GaIn2SbAs2 (I-4m2)

GaIn2SbAs2 was built from GaAl2PAs2 (I-4m2; itself made from AlAs by substitution) by replacing Al by In, then replacing P by Sb.

How was it computed?
PBE: plane-wave DFT (Quantum ESPRESSO), gave the structure
PET-MAD-S 1.6+D3(BJ): machine-learned potential, relaxed for itself
PBE+D3(BJ): plane-wave DFT (VASP), relaxed for itself

Computing times, on virtual CPUs of a shared server
Method | k-points | One run
PBE (Quantum ESPRESSO) | 6×6×6 | 6.5 min on 4 CPUs
PBE+D3(BJ) (VASP) | 6×6×6 | not given
r2SCAN+rVV10 (VASP) | 6×6×6 | not given
PET-MAD-S 1.6+D3(BJ) | n/a | under 1 s on 1 CPU
One run is the wall time to compute the 6-atom cell from scratch, at fixed geometry with those k-points, plus any analysis of its bands, orbitals and charges, which differs between methods.

Where are the atoms?
Tetragonal, I-4m2 (No. 119), with a = 4.380 Å, c = 18.598 Å
In 4e (0, 0, 0.3448)
Sb 2c (0, 1/2, 1/4)
Ga 2a (0, 0, 0)
As 4f (1/2, 0, 0.0716)

In has 2 As at 2.69 and 2 Sb at 2.81 Å; Ga has 4 As at 2.56 Å.

What is known of its stability?
At 0 K, PBE in the program VASP finds no imaginary vibration at the zone centre.

What does the calculation predict?
Formation energy (eV/atom): PBE gives −0.186, PET-MAD-S 1.6+D3(BJ) gives −0.289, PBE+D3(BJ) gives −0.121
Volume per atom (Å³): PBE gives 29.73, PET-MAD-S 1.6+D3(BJ) gives 28.03, PBE+D3(BJ) gives 28.61
Bulk modulus (GPa): PET-MAD-S 1.6+D3(BJ) gives 55
Highest TO phonon at Γ (cm⁻¹): PET-MAD-S 1.6+D3(BJ) gives 240

It has no band gap in PBE.